Relaxed structures: Pb7S4Se3

One point defect at a time was put into Pb7S4Se3: S vacancy (site 2 of 2); S-on-Se antisite (site 1 of 2); Se-on-Pb antisite (site 4 of 4). The perfect cell has 42 atoms. Its lattice was held, and the atoms relaxed.

Pb7S4Se3 (C2/m), relaxed in HSE06 (our DFT code):
{"group": "C2/m", "cell": {"a": 7.403, "b": 4.277, "c": 24.674, "beta": 95.74}, "sites": [["Pb", "2a", 0, 0, 0], ["Pb", "4i", 0.0709, 0.5, 0.7129], ["Pb", "4i", 0.1418, 0, 0.4255], ["Pb", "4i", 0.2163, 0.5, 0.1487], ["S", "4i", 0.0726, 0, 0.2178], ["S", "4i", 0.2146, 0, 0.6436], ["Se", "2d", 0, 0.5, 0.5], ["Se", "4i", 0.1419, 0.5, 0.9257]]}

Pb7S4Se3 (C2/m), relaxed in LDA (CP2K):
{"group": "C2/m", "cell": {"a": 7.217, "b": 4.166, "c": 23.896, "beta": 95.79}, "sites": [["Pb", "2a", 0, 0, 0], ["Pb", "4i", 0.0709, 0.5, 0.7128], ["Pb", "4i", 0.1418, 0, 0.4255], ["Pb", "4i", 0.2164, 0.5, 0.149], ["S", "4i", 0.0728, 0, 0.218], ["S", "4i", 0.2146, 0, 0.6437], ["Se", "2d", 0, 0.5, 0.5], ["Se", "4i", 0.1418, 0.5, 0.9256]]}

A neutral S vacancy (site 2 of 2) in Pb7S4Se3 (C2/m), 42-atom cell, relaxed in HSE06 (our DFT code):
41
Lattice="-6.411 -3.7014 0.0003 6.413 -3.7049 -0.0001 2.1362 1.2333 24.5505" pbc="T T T"
Se 0.002 -4.939 1.813
Se -2.135 -1.233 1.817
Se 2.136 -1.234 1.812
Pb -4.277 -2.469 3.645
Pb -0.002 -2.462 3.645
Pb 4.28 -2.476 3.645
S -2.136 -3.7 5.372
S 2.141 -3.705 5.372
S -0.003 -0.002 5.352
Pb 0.001 -4.932 7.067
Pb -2.14 -1.235 7.066
Pb 2.142 -1.238 7.067
S -4.261 -2.46 8.797
S 0.003 -2.489 8.795
S 4.26 -2.458 8.795
Pb -2.136 -3.704 10.465
Pb 2.137 -3.702 10.465
Pb 0.004 0.002 10.529
Se 0 -4.934 12.35
Se -2.138 -1.234 12.359
Se 2.14 -1.238 12.35
Pb -4.31 -2.488 14.156
Pb 4.318 -2.495 14.156
Pb 0.001 -2.42 14.156
S -2.139 -3.697 15.811
S 2.142 -3.709 15.811
Pb -0.001 -4.964 17.438
Pb -2.125 -1.227 17.437
Pb 2.114 -1.224 17.438
S -4.265 -2.463 19.133
S 0.004 -2.485 19.141
S 4.263 -2.459 19.141
Pb -0.005 -0.003 20.838
Pb -2.138 -3.705 20.856
Pb 2.136 -3.704 20.856
Se -0.001 -4.937 22.691
Se -2.136 -1.233 22.692
Se 2.137 -1.237 22.691
Pb -4.273 -2.467 24.523
Pb 0 -2.473 24.522
Pb 4.271 -2.469 24.522

A neutral S vacancy (site 2 of 2) in Pb7S4Se3 (C2/m), 42-atom cell, relaxed in PBEsol (our DFT code):
41
Lattice="-6.3462 -3.664 -0.0017 6.3493 -3.6694 0.0009 2.1204 1.2242 24.1798" pbc="T T T"
Se 0.003 -4.89 1.785
Se -2.115 -1.221 1.786
Se 2.117 -1.222 1.786
Pb -4.23 -2.442 3.603
Pb -0.001 -2.441 3.603
Pb 4.235 -2.45 3.604
S -2.114 -3.664 5.29
S 2.119 -3.668 5.291
S 0 0 5.284
Pb 0.003 -4.886 6.966
Pb -2.113 -1.22 6.968
Pb 2.119 -1.224 6.967
S -4.227 -2.441 8.666
S 0.004 -2.449 8.665
S 4.231 -2.442 8.666
Pb -2.111 -3.666 10.312
Pb 2.119 -3.665 10.313
Pb 0.006 0.003 10.364
Se 0.003 -4.867 12.172
Se -2.13 -1.23 12.178
Se 2.136 -1.233 12.173
Pb -4.267 -2.463 13.959
Pb 4.282 -2.47 13.96
Pb 0.005 -2.39 13.959
S -2.113 -3.661 15.562
S 2.123 -3.669 15.563
Pb 0.004 -4.922 17.164
Pb -2.09 -1.207 17.165
Pb 2.088 -1.205 17.165
S 0.008 -2.469 18.829
S -4.206 -2.428 18.821
S 4.215 -2.428 18.83
Pb -2.111 -3.664 20.533
Pb 2.121 -3.665 20.534
Pb 0 0 20.51
Se 0.006 -4.89 22.332
Se -2.105 -1.215 22.332
Se 2.118 -1.219 22.333
Pb -4.224 -2.439 24.151
Pb 0.007 -2.446 24.155
Pb 4.234 -2.44 24.155

A neutral S vacancy (site 2 of 2) in Pb7S4Se3 (C2/m), 42-atom cell, relaxed in r2SCAN (our DFT code):
41
Lattice="-6.4267 -3.7105 -0.0008 6.4272 -3.7113 0.0004 2.1446 1.2382 24.4859" pbc="T T T"
Se 0.001 -4.949 1.807
Se -2.141 -1.236 1.81
Se 2.142 -1.236 1.807
Pb -4.285 -2.474 3.639
Pb -0.002 -2.469 3.639
Pb 4.288 -2.478 3.64
S -0.001 -0.001 5.344
S -2.141 -3.708 5.357
S 2.145 -3.711 5.357
Pb 0.001 -4.944 7.053
Pb -2.142 -1.237 7.053
Pb 2.146 -1.238 7.053
S -4.275 -2.468 8.775
S 0.003 -2.487 8.774
S 4.275 -2.465 8.775
Pb -2.14 -3.711 10.447
Pb 2.143 -3.709 10.448
Pb 0.005 0.003 10.501
Se 0 -4.936 12.322
Se -2.149 -1.241 12.329
Se 2.153 -1.243 12.323
Pb -4.322 -2.495 14.13
Pb 4.333 -2.499 14.131
Pb 0.002 -2.42 14.13
S -2.142 -3.706 15.765
S 2.147 -3.714 15.766
Pb 0 -4.986 17.383
Pb -2.117 -1.222 17.384
Pb 2.11 -1.219 17.384
S -4.268 -2.464 19.073
S 0.005 -2.492 19.08
S 4.272 -2.461 19.081
Pb -2.141 -3.711 20.794
Pb 2.143 -3.71 20.794
Pb -0.003 -0.001 20.778
Se 0.002 -4.947 22.623
Se -2.138 -1.234 22.624
Se 2.144 -1.236 22.623
Pb -4.281 -2.471 24.455
Pb 0.003 -2.477 24.456
Pb 4.284 -2.471 24.457

A neutral S vacancy (site 2 of 2) in Pb7S4Se3 (C2/m), 42-atom cell, relaxed in r2SCAN+rVV10 (our DFT code):
41
Lattice="-6.3902 -3.6894 -0.0004 6.392 -3.6926 0.0002 2.1312 1.2304 24.3409" pbc="T T T"
Se 0.002 -4.922 1.796
Se -2.129 -1.229 1.797
Se 2.13 -1.23 1.796
Pb -4.26 -2.46 3.621
Pb -0.001 -2.457 3.621
Pb 4.264 -2.465 3.621
S -2.129 -3.689 5.326
S 2.133 -3.692 5.326
S -0.001 0 5.317
Pb 0.001 -4.919 7.015
Pb -2.129 -1.229 7.016
Pb 2.132 -1.232 7.015
S -4.254 -2.456 8.726
S 0.003 -2.47 8.725
S 4.255 -2.456 8.726
Pb -2.128 -3.691 10.392
Pb 2.131 -3.69 10.392
Pb 0.004 0.002 10.44
Se 0.001 -4.905 12.254
Se -2.142 -1.237 12.26
Se 2.145 -1.239 12.255
Pb -4.306 -2.486 14.057
Pb 4.316 -2.491 14.058
Pb 0.002 -2.399 14.058
S -2.13 -3.686 15.67
S 2.135 -3.694 15.67
Pb 0 -4.976 17.271
Pb -2.09 -1.207 17.272
Pb 2.083 -1.205 17.271
S 0.004 -2.482 18.959
S -4.242 -2.449 18.953
S 4.244 -2.448 18.96
Pb -2.129 -3.691 20.664
Pb 2.131 -3.691 20.664
Pb -0.002 -0.001 20.651
Se 0.002 -4.921 22.484
Se -2.126 -1.228 22.484
Se 2.131 -1.23 22.484
Pb -4.258 -2.458 24.309
Pb 0.002 -2.463 24.31
Pb 4.26 -2.459 24.31

A neutral S vacancy (site 2 of 2) in Pb7S4Se3 (C2/m), 42-atom cell, relaxed in LDA (CP2K):
41
Lattice="-6.2502 -3.6085 -0.0008 6.2495 -3.6074 0.0004 2.0857 1.2042 23.7743" pbc="T T T"
Se 0.001 -4.811 1.757
Se -2.082 -1.202 1.757
Se 2.083 -1.201 1.757
Pb -4.165 -2.405 3.537
Pb -0.003 -2.4 3.537
Pb 4.17 -2.41 3.538
S -2.083 -3.607 5.204
S 2.084 -3.608 5.204
S 0 0 5.196
Pb -0.001 -4.807 6.845
Pb -2.081 -1.202 6.848
Pb 2.086 -1.205 6.845
S -4.164 -2.404 8.524
S 0.002 -2.411 8.523
S 4.162 -2.4 8.523
Pb -2.082 -3.609 10.137
Pb 2.083 -3.605 10.137
Pb 0.006 0.003 10.19
Se -0.001 -4.789 11.97
Se -2.099 -1.212 11.976
Se 2.102 -1.213 11.971
Pb -4.207 -2.429 13.726
Pb 4.22 -2.433 13.727
Pb 0.003 -2.345 13.727
S -2.084 -3.603 15.304
S 2.087 -3.61 15.305
Pb -0.001 -4.854 16.871
Pb -2.056 -1.187 16.874
Pb 2.045 -1.181 16.871
S -4.14 -2.391 18.508
S 0.005 -2.435 18.516
S 4.143 -2.385 18.517
Pb -2.083 -3.609 20.194
Pb 2.083 -3.607 20.194
Pb -0.004 -0.002 20.17
Se 0.001 -4.812 21.961
Se -2.075 -1.198 21.961
Se 2.082 -1.2 21.961
Pb -4.163 -2.404 23.747
Pb 0.003 -2.41 23.75
Pb 4.164 -2.399 23.75

A neutral S-on-Se antisite (site 1 of 2) in Pb7S4Se3 (C2/m), 42-atom cell, relaxed in HSE06 (our DFT code):
42
Lattice="-6.411 -3.7014 0.0003 6.413 -3.7049 -0.0001 2.1362 1.2333 24.5505" pbc="T T T"
Pb -2.136 -3.656 0.037
Pb 2.179 -3.727 0.037
Pb -0.041 -0.023 0.037
Se 0.001 -4.938 1.822
S -2.137 -1.234 1.825
Se 2.137 -1.235 1.822
Pb 4.275 -2.516 3.614
Pb -4.235 -2.445 3.614
Pb -0.039 -2.446 3.614
S -2.137 -3.725 5.317
S 2.119 -3.693 5.317
S 0.018 0.011 5.318
Pb 0.001 -4.938 7.016
Pb -2.137 -1.234 7.046
Pb 2.137 -1.235 7.016
S -4.264 -2.462 8.733
S -0.01 -2.462 8.733
S 4.276 -2.483 8.733
Pb -2.137 -3.701 10.437
Pb 2.139 -3.705 10.437
Pb -0.001 -0.001 10.436
Se 0.001 -4.937 12.273
Se -2.138 -1.234 12.264
Se 2.138 -1.236 12.273
Pb -4.275 -2.468 14.103
Pb 0.002 -2.473 14.103
Pb 4.273 -2.467 14.103
S -2.137 -3.705 15.804
S 2.136 -3.703 15.804
S 0.001 0 15.811
Pb 0.001 -4.94 17.513
Pb -2.136 -1.233 17.514
Pb 2.136 -1.234 17.513
S -4.281 -2.472 19.221
S -0.001 -2.459 19.221
S 4.283 -2.476 19.221
Pb -2.137 -3.703 20.926
Pb 2.138 -3.704 20.926
Pb 0 0 20.917
Se 0.001 -4.918 22.757
Se -2.155 -1.244 22.756
Se 2.154 -1.245 22.756

A neutral S-on-Se antisite (site 1 of 2) in Pb7S4Se3 (C2/m), 42-atom cell, relaxed in PBEsol (our DFT code):
42
Lattice="-6.3462 -3.664 -0.0017 6.3493 -3.6694 0.0009 2.1204 1.2242 24.1798" pbc="T T T"
Pb 2.159 -3.692 0.038
Pb -2.115 -3.617 0.037
Pb -0.042 -0.024 0.038
Se 0.002 -4.889 1.798
S -2.116 -1.221 1.803
Se 2.116 -1.223 1.798
Pb 4.233 -2.492 3.567
Pb -4.191 -2.42 3.565
Pb -0.039 -2.421 3.566
S -2.114 -3.686 5.24
S 2.1 -3.657 5.241
S 0.019 0.011 5.241
Pb 0.003 -4.888 6.916
Pb -2.114 -1.221 6.927
Pb 2.118 -1.222 6.916
S 4.235 -2.454 8.599
S -4.221 -2.437 8.598
S -0.004 -2.439 8.599
Pb -2.112 -3.665 10.272
Pb 2.119 -3.666 10.273
Pb 0.003 0.002 10.273
Se 0.005 -4.887 12.085
Se -2.113 -1.22 12.08
Se 2.119 -1.222 12.086
Pb -4.228 -2.441 13.893
Pb 0.004 -2.444 13.894
Pb 4.235 -2.444 13.894
S -2.111 -3.665 15.567
S 2.12 -3.666 15.568
S 0.003 0.002 15.572
Pb 0.006 -4.887 17.246
Pb -2.111 -1.219 17.246
Pb 2.12 -1.221 17.247
S -4.232 -2.444 18.925
S 0.005 -2.434 18.925
S 4.244 -2.448 18.926
Pb -2.109 -3.663 20.596
Pb 2.122 -3.665 20.597
Pb 0.005 0.003 20.601
Se 0.007 -4.864 22.409
Se -2.129 -1.229 22.409
Se 2.14 -1.231 22.41

A neutral S-on-Se antisite (site 1 of 2) in Pb7S4Se3 (C2/m), 42-atom cell, relaxed in r2SCAN (our DFT code):
42
Lattice="-6.4267 -3.7105 -0.0008 6.4272 -3.7113 0.0004 2.1446 1.2382 24.4859" pbc="T T T"
Pb -2.142 -3.664 0.037
Pb 2.183 -3.734 0.037
Pb -0.041 -0.024 0.037
Se 0 -4.948 1.818
S -2.142 -1.237 1.822
Se 2.142 -1.237 1.819
Pb -4.245 -2.451 3.606
Pb -0.04 -2.451 3.606
Pb 4.285 -2.52 3.607
S -2.142 -3.733 5.305
S 2.124 -3.7 5.305
S 0.019 0.011 5.305
Pb 0.001 -4.948 6.999
Pb -2.142 -1.236 7.023
Pb 2.143 -1.237 7
S -4.274 -2.467 8.709
S -0.009 -2.467 8.709
S 4.286 -2.486 8.71
Pb -2.141 -3.71 10.408
Pb 2.144 -3.711 10.408
Pb 0.001 0.001 10.408
Se 0.002 -4.947 12.24
Se -2.141 -1.236 12.231
Se 2.144 -1.237 12.24
Pb -4.283 -2.473 14.066
Pb 0.003 -2.476 14.066
Pb 4.285 -2.471 14.067
S -2.141 -3.711 15.763
S 2.143 -3.709 15.763
S 0.003 0.001 15.769
Pb 0.002 -4.948 17.466
Pb -2.139 -1.235 17.466
Pb 2.143 -1.235 17.466
S -4.289 -2.476 19.168
S 0.001 -2.463 19.168
S 4.294 -2.478 19.168
Pb -2.14 -3.709 20.867
Pb 2.145 -3.71 20.868
Pb 0.002 0.001 20.862
Se 0.003 -4.927 22.695
Se -2.157 -1.245 22.694
Se 2.162 -1.246 22.695

A neutral S-on-Se antisite (site 1 of 2) in Pb7S4Se3 (C2/m), 42-atom cell, relaxed in r2SCAN+rVV10 (our DFT code):
42
Lattice="-6.3902 -3.6894 -0.0004 6.392 -3.6926 0.0002 2.1312 1.2304 24.3409" pbc="T T T"
Pb 2.172 -3.715 0.037
Pb -2.13 -3.643 0.037
Pb -0.041 -0.024 0.037
Se 0.001 -4.922 1.809
S -2.13 -1.23 1.812
Se 2.13 -1.231 1.809
Pb 4.261 -2.507 3.587
Pb -4.221 -2.437 3.586
Pb -0.039 -2.438 3.586
S -2.129 -3.713 5.274
S 2.111 -3.68 5.274
S 0.02 0.011 5.275
Pb 0.001 -4.921 6.96
Pb -2.13 -1.23 6.978
Pb 2.131 -1.231 6.96
S -4.25 -2.454 8.657
S -0.009 -2.454 8.657
S 4.262 -2.473 8.657
Pb -2.129 -3.69 10.345
Pb 2.132 -3.691 10.345
Pb 0.001 0.001 10.345
Se 0.002 -4.921 12.167
Se -2.13 -1.23 12.159
Se 2.132 -1.231 12.167
Pb -4.26 -2.459 13.984
Pb 0.002 -2.462 13.984
Pb 4.261 -2.46 13.984
S -2.129 -3.691 15.67
S 2.131 -3.691 15.67
S 0.002 0.001 15.676
Pb 0.002 -4.922 17.363
Pb -2.129 -1.229 17.363
Pb 2.131 -1.23 17.363
S -4.266 -2.463 19.054
S 0.001 -2.451 19.054
S 4.27 -2.466 19.054
Pb -2.128 -3.69 20.741
Pb 2.133 -3.691 20.741
Pb 0.001 0.001 20.74
Se 0.002 -4.899 22.56
Se -2.147 -1.24 22.56
Se 2.15 -1.241 22.56

A neutral S-on-Se antisite (site 1 of 2) in Pb7S4Se3 (C2/m), 42-atom cell, relaxed in LDA (CP2K):
42
Lattice="-6.2502 -3.6085 -0.0008 6.2495 -3.6074 0.0004 2.0857 1.2042 23.7743" pbc="T T T"
Pb -2.084 -3.563 0.036
Pb 2.122 -3.63 0.037
Pb -0.039 -0.023 0.036
Se -0.001 -4.811 1.767
S -2.084 -1.203 1.772
Se 2.083 -1.202 1.768
Pb -4.129 -2.384 3.504
Pb -0.038 -2.384 3.504
Pb 4.166 -2.449 3.504
S -2.084 -3.629 5.152
S 2.065 -3.597 5.153
S 0.018 0.01 5.153
Pb 0 -4.81 6.8
Pb -2.083 -1.203 6.811
Pb 2.083 -1.202 6.801
S -4.159 -2.401 8.454
S -0.006 -2.4 8.454
S 4.168 -2.412 8.455
Pb -2.083 -3.608 10.103
Pb 2.084 -3.607 10.104
Pb 0.001 0.001 10.104
Se 0.001 -4.81 11.883
Se -2.082 -1.202 11.878
Se 2.085 -1.202 11.883
Pb -4.166 -2.405 13.659
Pb 0.002 -2.406 13.659
Pb 4.167 -2.403 13.659
S -2.082 -3.608 15.307
S 2.084 -3.607 15.307
S 0.001 0.001 15.31
Pb 0.002 -4.81 16.958
Pb -2.081 -1.202 16.958
Pb 2.085 -1.201 16.958
S -4.17 -2.407 18.609
S 0.002 -2.397 18.609
S 4.174 -2.407 18.609
Pb -2.081 -3.607 20.255
Pb 2.085 -3.606 20.255
Pb 0.002 0.001 20.259
Se 0.002 -4.789 22.034
Se -2.099 -1.212 22.033
Se 2.103 -1.211 22.034

A neutral Se-on-Pb antisite (site 4 of 4) in Pb7S4Se3 (C2/m), 42-atom cell, relaxed in HSE06 (our DFT code):
42
Lattice="-6.411 -3.7014 0.0003 6.413 -3.7049 -0.0001 2.1362 1.2333 24.5505" pbc="T T T"
Se -0.026 -4.916 1.835
Se 4.234 -4.926 1.853
Se 2.116 -1.208 1.857
Pb -4.267 -2.473 3.576
Pb -0.015 -2.467 3.587
Pb 4.265 -2.454 3.587
S -2.239 -3.64 5.325
S 6.309 -3.696 5.373
S 2.078 -3.611 5.368
Pb -0.084 -4.889 6.969
Pb 4.299 -4.886 6.956
Pb 2.102 -1.279 6.956
S -0.083 -2.394 8.699
S 4.174 -2.431 8.698
S 1.842 -5.998 8.843
Pb -2.123 -3.71 10.298
Pb 1.963 -3.738 10.399
Pb 6.355 -3.534 10.397
Se -0.227 -4.802 12.081
Se 3.971 -5.054 12.393
Se 2.087 -0.916 12.39
Se -3.985 -2.636 13.651
Pb 0.031 -2.552 14.274
Pb 4.362 -2.453 14.275
S 2.189 -3.579 15.845
S -0.083 -0.104 15.846
S -1.823 -3.882 16.01
Pb 0.15 -5.024 17.508
Pb -2.027 -1.291 17.504
Pb 2.24 -1.302 17.505
S 0.057 -2.472 19.219
S 4.311 -2.512 19.221
S -4.173 -2.526 19.415
Pb 2.22 -3.765 20.891
Pb -2.073 -3.742 20.877
Pb 0.096 -0.04 20.889
Se 0.035 -4.956 22.793
Se -2.129 -1.241 22.775
Se 2.157 -1.237 22.77
Pb -4.249 -2.477 24.508
Pb 0.035 -2.493 24.511
Pb 4.304 -2.488 24.509

A neutral Se-on-Pb antisite (site 4 of 4) in Pb7S4Se3 (C2/m), 42-atom cell, relaxed in PBEsol (our DFT code):
42
Lattice="-6.3462 -3.664 -0.0017 6.3493 -3.6694 0.0009 2.1204 1.2242 24.1798" pbc="T T T"
Se -0.018 -4.875 1.809
Se 4.21 -4.877 1.819
Se 2.099 -1.204 1.822
Pb 2.099 -6.1 3.555
Pb -0.026 -2.433 3.557
Pb 4.211 -2.425 3.56
S -2.208 -3.608 5.275
S 2.053 -3.599 5.308
S 6.266 -3.643 5.31
Pb -0.091 -4.834 6.907
Pb 4.211 -4.839 6.901
Pb 2.062 -1.227 6.901
S 4.119 -2.423 8.621
S -0.075 -2.348 8.622
S 1.867 -5.962 8.72
Pb -2.148 -3.643 10.211
Pb 1.98 -3.669 10.296
Pb 6.276 -3.546 10.296
Se -0.206 -4.762 11.94
Se 3.93 -5.007 12.298
Se 2.065 -0.902 12.294
Se -4.086 -2.536 13.625
Pb 0.023 -2.533 13.997
Pb 4.322 -2.419 13.998
S 2.192 -3.703 15.521
S 0.078 -0.032 15.514
S -1.85 -3.813 15.731
Pb 0.163 -4.977 17.21
Pb -2.02 -1.279 17.171
Pb 2.216 -1.271 17.17
S 4.29 -2.506 18.908
S 0.088 -2.448 18.906
S -4.077 -2.519 18.969
Pb -2.025 -3.711 20.521
Pb 2.196 -3.706 20.524
Pb 0.079 -0.037 20.524
Se 0.052 -4.908 22.411
Se -2.076 -1.231 22.384
Se 2.158 -1.238 22.384
Pb -4.201 -2.45 24.13
Pb 0.032 -2.456 24.127
Pb 4.264 -2.455 24.13

A neutral Se-on-Pb antisite (site 4 of 4) in Pb7S4Se3 (C2/m), 42-atom cell, relaxed in r2SCAN (our DFT code):
42
Lattice="-6.4267 -3.7105 -0.0008 6.4272 -3.7113 0.0004 2.1446 1.2382 24.4859" pbc="T T T"
Se -0.03 -4.925 1.838
Se 4.244 -4.932 1.854
Se 2.119 -1.21 1.858
Pb -4.283 -2.475 3.574
Pb -0.018 -2.469 3.582
Pb 4.272 -2.457 3.583
S -2.248 -3.645 5.327
S 6.324 -3.695 5.374
S 2.076 -3.621 5.37
Pb -0.083 -4.899 6.957
Pb 4.296 -4.896 6.953
Pb 2.103 -1.269 6.953
S -0.081 -2.385 8.697
S 4.173 -2.442 8.698
S 1.844 -6.009 8.832
Pb -2.138 -3.71 10.274
Pb 1.978 -3.73 10.391
Pb 6.361 -3.557 10.391
Se -0.238 -4.806 12.065
Se 3.997 -5.056 12.368
Se 2.094 -0.935 12.362
Se -4.006 -2.639 13.621
Pb 0.031 -2.567 14.218
Pb 4.382 -2.451 14.219
S 2.199 -3.617 15.79
S -0.05 -0.087 15.787
S -1.83 -3.886 15.961
Pb 0.169 -5.043 17.447
Pb -2.037 -1.294 17.434
Pb 2.245 -1.296 17.434
S 0.064 -2.472 19.164
S 4.322 -2.521 19.166
S -4.168 -2.536 19.333
Pb -2.065 -3.754 20.805
Pb 2.227 -3.764 20.818
Pb 0.093 -0.042 20.816
Se 0.037 -4.964 22.73
Se -2.127 -1.243 22.706
Se 2.166 -1.24 22.703
Pb -4.255 -2.482 24.438
Pb 0.036 -2.494 24.44
Pb 4.317 -2.49 24.439

A neutral Se-on-Pb antisite (site 4 of 4) in Pb7S4Se3 (C2/m), 42-atom cell, relaxed in r2SCAN+rVV10 (our DFT code):
42
Lattice="-6.3902 -3.6894 -0.0004 6.392 -3.6926 0.0002 2.1312 1.2304 24.3409" pbc="T T T"
Se -0.026 -4.902 1.827
Se 4.226 -4.908 1.842
Se 2.109 -1.206 1.845
Pb 2.119 -6.145 3.564
Pb -0.026 -2.452 3.569
Pb 4.241 -2.44 3.57
S 6.295 -3.676 5.348
S -2.231 -3.628 5.301
S 2.068 -3.608 5.345
Pb -0.088 -4.87 6.927
Pb 4.25 -4.871 6.929
Pb 2.081 -1.243 6.929
S -0.074 -2.37 8.658
S 4.151 -2.439 8.658
S 1.845 -5.984 8.787
Pb -2.14 -3.683 10.227
Pb 1.977 -3.695 10.348
Pb 6.316 -3.555 10.348
Se -0.232 -4.782 12.002
Se 3.985 -5.032 12.309
Se 2.088 -0.939 12.304
Se -4.009 -2.611 13.572
Pb 0.031 -2.557 14.12
Pb 4.36 -2.438 14.121
S 2.194 -3.641 15.673
S -0.009 -0.073 15.671
S -1.832 -3.859 15.859
Pb 0.173 -5.019 17.34
Pb -2.037 -1.287 17.314
Pb 2.226 -1.28 17.313
S 0.071 -2.463 19.044
S 4.304 -2.514 19.046
S -4.132 -2.529 19.18
Pb -2.049 -3.735 20.676
Pb 2.208 -3.736 20.683
Pb 0.08 -0.04 20.682
Se 0.041 -4.941 22.586
Se -2.109 -1.238 22.56
Se 2.158 -1.239 22.557
Pb -4.236 -2.468 24.295
Pb 0.028 -2.476 24.293
Pb 4.287 -2.473 24.294
